Relaxed structures: Pb3SnSe3Te

Biaxial strain was applied to Pb3SnSe3Te in the (001) plane. Positive strain is tensile. Indices refer to the conventional cell of the ordered crystal (Amm2). The atoms and the rest of the lattice relaxed, so that the only stress is the imposed one.

Pb3SnSe3Te (Amm2), relaxed in PBEsol (VASP):
{"group": "Amm2", "cell": {"a": 4.346, "b": 12.313, "c": 8.692}, "sites": [["Pb", "2b", 0.5, 0, 0.5106], ["Pb", "4d", 0, 0.2445, 0.7503], ["Se", "2a", 0, 0, 0.7563], ["Se", "4e", 0.5, 0.247, 0.9995], ["Sn", "2b", 0.5, 0, 0.9886], ["Te", "2a", 0, 0, 0.2449]]}

Pb3SnSe3Te (Amm2), relaxed in LDA (GPAW):
{"group": "Amm2", "cell": {"a": 4.296, "b": 12.171, "c": 8.59}, "sites": [["Pb", "2b", 0.5, 0, 0.5107], ["Pb", "4d", 0, 0.2446, 0.7499], ["Se", "2a", 0, 0, 0.7564], ["Se", "4e", 0.5, 0.2471, 0.9994], ["Sn", "2b", 0.5, 0, 0.9889], ["Te", "2a", 0, 0, 0.2453]]}

Pb3SnSe3Te (Amm2), relaxed in SCAN (VASP):
{"group": "Amm2", "cell": {"a": 4.377, "b": 12.418, "c": 8.775}, "sites": [["Pb", "2b", 0.5, 0, 0.5099], ["Pb", "4d", 0, 0.2445, 0.7536], ["Se", "2a", 0, 0, 0.754], ["Se", "4e", 0.5, 0.2474, 0.998], ["Sn", "2b", 0.5, 0, 0.9891], ["Te", "2a", 0, 0, 0.2439]]}

Pb3SnSe3Te (Amm2), relaxed in WC (SIESTA):
{"group": "Amm2", "cell": {"a": 4.376, "b": 12.393, "c": 8.748}, "sites": [["Pb", "2b", 0.5, 0, 0.5106], ["Pb", "4d", 0, 0.2448, 0.7498], ["Se", "2a", 0, 0, 0.7561], ["Se", "4e", 0.5, 0.2472, 0.9992], ["Sn", "2b", 0.5, 0, 0.9898], ["Te", "2a", 0, 0, 0.2454]]}

Pb3SnSe3Te (Amm2), -1% biaxial strain in the (001) plane, relaxed in r2SCAN (VASP):
{"group": "Amm2", "cell": {"a": 4.36, "b": 12.343, "c": 8.873}, "sites": [["Pb", "2b", 0.5, 0, 0.5101], ["Pb", "4d", 0, 0.2444, 0.751], ["Se", "2a", 0, 0, 0.756], ["Se", "4e", 0.5, 0.2472, 0.9989], ["Sn", "2b", 0.5, 0, 0.9894], ["Te", "2a", 0, 0, 0.2448]]}

Pb3SnSe3Te (Amm2), -1% biaxial strain in the (001) plane, relaxed in PBEsol (VASP):
{"group": "Amm2", "cell": {"a": 4.303, "b": 12.19, "c": 8.755}, "sites": [["Pb", "2b", 0.5, 0, 0.5105], ["Pb", "4d", 0, 0.2444, 0.7502], ["Se", "2a", 0, 0, 0.7565], ["Se", "4e", 0.5, 0.247, 0.9994], ["Sn", "2b", 0.5, 0, 0.9889], ["Te", "2a", 0, 0, 0.2448]]}

Pb3SnSe3Te (Amm2), -1% biaxial strain in the (001) plane, relaxed in LDA (GPAW):
{"group": "Amm2", "cell": {"a": 4.253, "b": 12.048, "c": 8.654}, "sites": [["Pb", "2b", 0.5, 0, 0.5105], ["Pb", "4d", 0, 0.2445, 0.7498], ["Se", "2a", 0, 0, 0.7567], ["Se", "4e", 0.5, 0.2471, 0.9994], ["Sn", "2b", 0.5, 0, 0.9891], ["Te", "2a", 0, 0, 0.2453]]}

Pb3SnSe3Te (Amm2), -1% biaxial strain in the (001) plane, relaxed in WC (SIESTA):
{"group": "Amm2", "cell": {"a": 4.331, "b": 12.268, "c": 8.815}, "sites": [["Pb", "2b", 0.5, 0, 0.5103], ["Pb", "4d", 0, 0.2447, 0.7499], ["Se", "2a", 0, 0, 0.7562], ["Se", "4e", 0.5, 0.2472, 0.9993], ["Sn", "2b", 0.5, 0, 0.99], ["Te", "2a", 0, 0, 0.2452]]}

Pb3SnSe3Te (Amm2), -2% biaxial strain in the (001) plane, relaxed in r2SCAN (VASP):
{"group": "Amm2", "cell": {"a": 4.316, "b": 12.219, "c": 8.938}, "sites": [["Pb", "2b", 0.5, 0, 0.5099], ["Pb", "4d", 0, 0.2443, 0.7505], ["Se", "2a", 0, 0, 0.7566], ["Se", "4e", 0.5, 0.2472, 0.999], ["Sn", "2b", 0.5, 0, 0.9897], ["Te", "2a", 0, 0, 0.245]]}

Pb3SnSe3Te (Amm2), -2% biaxial strain in the (001) plane, relaxed in PBEsol (VASP):
{"group": "Amm2", "cell": {"a": 4.259, "b": 12.067, "c": 8.82}, "sites": [["Pb", "2b", 0.5, 0, 0.5103], ["Pb", "4d", 0, 0.2443, 0.75], ["Se", "2a", 0, 0, 0.7568], ["Se", "4e", 0.5, 0.247, 0.9994], ["Sn", "2b", 0.5, 0, 0.9892], ["Te", "2a", 0, 0, 0.2448]]}

Pb3SnSe3Te (Amm2), -2% biaxial strain in the (001) plane, relaxed in LDA (GPAW):
{"group": "Amm2", "cell": {"a": 4.21, "b": 11.927, "c": 8.722}, "sites": [["Pb", "2b", 0.5, 0, 0.5106], ["Pb", "4d", 0, 0.2444, 0.7491], ["Se", "2a", 0, 0, 0.7575], ["Se", "4e", 0.5, 0.2471, 0.9992], ["Sn", "2b", 0.5, 0, 0.9896], ["Te", "2a", 0, 0, 0.2457]]}

Pb3SnSe3Te (Amm2), -2% biaxial strain in the (001) plane, relaxed in WC (SIESTA):
{"group": "Amm2", "cell": {"a": 4.287, "b": 12.144, "c": 8.882}, "sites": [["Pb", "2b", 0.5, 0, 0.5102], ["Pb", "4d", 0, 0.2447, 0.7498], ["Se", "2a", 0, 0, 0.7564], ["Se", "4e", 0.5, 0.2472, 0.9992], ["Sn", "2b", 0.5, 0, 0.9901], ["Te", "2a", 0, 0, 0.2452]]}

Pb3SnSe3Te (Amm2), -3% biaxial strain in the (001) plane, relaxed in r2SCAN (VASP) (doubtful: two programs disagree under PBEsol):
{"group": "Amm2", "cell": {"a": 4.272, "b": 12.094, "c": 9.01}, "sites": [["Pb", "2b", 0.5, 0, 0.5097], ["Pb", "4d", 0, 0.2442, 0.7479], ["Se", "2a", 0, 0, 0.7593], ["Se", "4e", 0.5, 0.2471, 0.9991], ["Sn", "2b", 0.5, 0, 0.9901], ["Te", "2a", 0, 0, 0.2469]]}

Pb3SnSe3Te (Amm2), -3% biaxial strain in the (001) plane, relaxed in PBEsol (VASP) (doubtful: two programs disagree under PBEsol):
{"group": "Amm2", "cell": {"a": 4.216, "b": 11.944, "c": 8.903}, "sites": [["Pb", "2b", 0.5, 0, 0.5109], ["Pb", "4d", 0, 0.2442, 0.7464], ["Se", "2a", 0, 0, 0.7604], ["Se", "4e", 0.5, 0.2469, 0.999], ["Sn", "2b", 0.5, 0, 0.9904], ["Te", "2a", 0, 0, 0.2475]]}

Pb3SnSe3Te (Amm2), -3% biaxial strain in the (001) plane, relaxed in LDA (GPAW):
{"group": "Amm2", "cell": {"a": 4.167, "b": 11.805, "c": 8.791}, "sites": [["Pb", "2b", 0.5, 0, 0.5109], ["Pb", "4d", 0, 0.2443, 0.7457], ["Se", "2a", 0, 0, 0.7607], ["Se", "4e", 0.5, 0.2471, 0.9993], ["Sn", "2b", 0.5, 0, 0.9903], ["Te", "2a", 0, 0, 0.2482]]}

Pb3SnSe3Te (Amm2), -3% biaxial strain in the (001) plane, relaxed in SCAN (VASP) (doubtful: this method may have relaxed the cell to another structure than the given one):
{"group": "Amm2", "cell": {"a": 4.248, "b": 12.039, "c": 9.095}, "sites": [["Pb", "2b", 0.5, 0, 0.5049], ["Pb", "4d", 0, 0.2449, 0.731], ["Se", "2a", 0, 0, 0.7759], ["Se", "4e", 0.5, 0.247, 0.0048], ["Sn", "2b", 0.5, 0, 0.9865], ["Te", "2a", 0, 0, 0.261]]}

Pb3SnSe3Te (Amm2), -3% biaxial strain in the (001) plane, relaxed in WC (SIESTA):
{"group": "Amm2", "cell": {"a": 4.244, "b": 12.02, "c": 8.96}, "sites": [["Pb", "2b", 0.5, 0, 0.5105], ["Pb", "4d", 0, 0.2446, 0.746], ["Se", "2a", 0, 0, 0.76], ["Se", "4e", 0.5, 0.2472, 0.9991], ["Sn", "2b", 0.5, 0, 0.9911], ["Te", "2a", 0, 0, 0.2482]]}

Pb3SnSe3Te (Amm2), -3% biaxial strain in the (001) plane, other dimensions held, relaxed in r2SCAN (VASP):
{"group": "Amm2", "cell": {"a": 4.272, "b": 12.094, "c": 8.835}, "sites": [["Pb", "2b", 0.5, 0, 0.51], ["Pb", "4d", 0, 0.2443, 0.7496], ["Se", "2a", 0, 0, 0.7574], ["Se", "4e", 0.5, 0.247, 0.9992], ["Sn", "2b", 0.5, 0, 0.9896], ["Te", "2a", 0, 0, 0.2453]]}

Pb3SnSe3Te (Amm2), -3% biaxial strain in the (001) plane, other dimensions held, relaxed in PBEsol (VASP):
{"group": "Amm2", "cell": {"a": 4.216, "b": 11.944, "c": 8.692}, "sites": [["Pb", "2b", 0.5, 0, 0.5109], ["Pb", "4d", 0, 0.2443, 0.7494], ["Se", "2a", 0, 0, 0.7574], ["Se", "4e", 0.5, 0.2469, 0.9992], ["Sn", "2b", 0.5, 0, 0.9892], ["Te", "2a", 0, 0, 0.2451]]}

Pb3SnSe3Te (Amm2), -3% biaxial strain in the (001) plane, other dimensions held, relaxed in LDA (GPAW):
{"group": "Amm2", "cell": {"a": 4.167, "b": 11.805, "c": 8.592}, "sites": [["Pb", "2b", 0.5, 0, 0.5113], ["Pb", "4d", 0, 0.2443, 0.7484], ["Se", "2a", 0, 0, 0.7583], ["Se", "4e", 0.5, 0.247, 0.9989], ["Sn", "2b", 0.5, 0, 0.9898], ["Te", "2a", 0, 0, 0.246]]}

Pb3SnSe3Te (Amm2), -3% biaxial strain in the (001) plane, other dimensions held, relaxed in WC (SIESTA):
{"group": "Amm2", "cell": {"a": 4.244, "b": 12.02, "c": 8.752}, "sites": [["Pb", "2b", 0.5, 0, 0.5104], ["Pb", "4d", 0, 0.2446, 0.7494], ["Se", "2a", 0, 0, 0.7568], ["Se", "4e", 0.5, 0.2471, 0.9992], ["Sn", "2b", 0.5, 0, 0.9902], ["Te", "2a", 0, 0, 0.2454]]}
